Relaxed structures: TiMoTe4

Biaxial strain was applied to TiMoTe4 in the (0001) plane. Positive strain is tensile. The atoms and the rest of the lattice relaxed, so that the only stress is the imposed one.

TiMoTe4 (P-3m1), relaxed in rev-vdW-DF2 (VASP):
{"group": "P-3m1", "cell": {"a": 3.622, "c": 27.585}, "sites": [["Mo", "2d", "1/3", "2/3", 0.3753], ["Te", "2d", "1/3", "2/3", 0.0602], ["Te", "2d", "1/3", "2/3", 0.1915], ["Te", "2d", "1/3", "2/3", 0.5601], ["Te", "2d", "1/3", "2/3", 0.6893], ["Ti", "2d", "1/3", "2/3", 0.8742]]}

TiMoTe4 (P-3m1), -1% biaxial strain in the (0001) plane, relaxed in rev-vdW-DF2 (VASP):
{"group": "P-3m1", "cell": {"a": 3.586, "c": 27.851}, "sites": [["Mo", "2d", "1/3", "2/3", 0.3754], ["Te", "2d", "1/3", "2/3", 0.0604], ["Te", "2d", "1/3", "2/3", 0.1916], ["Te", "2d", "1/3", "2/3", 0.5601], ["Te", "2d", "1/3", "2/3", 0.689], ["Ti", "2d", "1/3", "2/3", 0.874]]}

TiMoTe4 (P-3m1), -2% biaxial strain in the (0001) plane, relaxed in rev-vdW-DF2 (VASP):
{"group": "P-3m1", "cell": {"a": 3.55, "c": 28.114}, "sites": [["Mo", "2d", "1/3", "2/3", 0.3756], ["Te", "2d", "1/3", "2/3", 0.0605], ["Te", "2d", "1/3", "2/3", 0.1919], ["Te", "2d", "1/3", "2/3", 0.56], ["Te", "2d", "1/3", "2/3", 0.6887], ["Ti", "2d", "1/3", "2/3", 0.8738]]}

TiMoTe4 (P-3m1), -3% biaxial strain in the (0001) plane, relaxed in rev-vdW-DF2 (VASP):
{"group": "P-3m1", "cell": {"a": 3.513, "c": 28.327}, "sites": [["Mo", "2d", "1/3", "2/3", 0.3756], ["Te", "2d", "1/3", "2/3", 0.0604], ["Te", "2d", "1/3", "2/3", 0.1921], ["Te", "2d", "1/3", "2/3", 0.56], ["Te", "2d", "1/3", "2/3", 0.6887], ["Ti", "2d", "1/3", "2/3", 0.8736]]}

TiMoTe4 (P-3m1), -3% biaxial strain in the (0001) plane, other dimensions held, relaxed in rev-vdW-DF2 (VASP):
{"group": "P-3m1", "cell": {"a": 3.513, "c": 27.586}, "sites": [["Mo", "2d", "1/3", "2/3", 0.3757], ["Te", "2d", "1/3", "2/3", 0.059], ["Te", "2d", "1/3", "2/3", 0.1933], ["Te", "2d", "1/3", "2/3", 0.5585], ["Te", "2d", "1/3", "2/3", 0.6902], ["Ti", "2d", "1/3", "2/3", 0.8738]]}
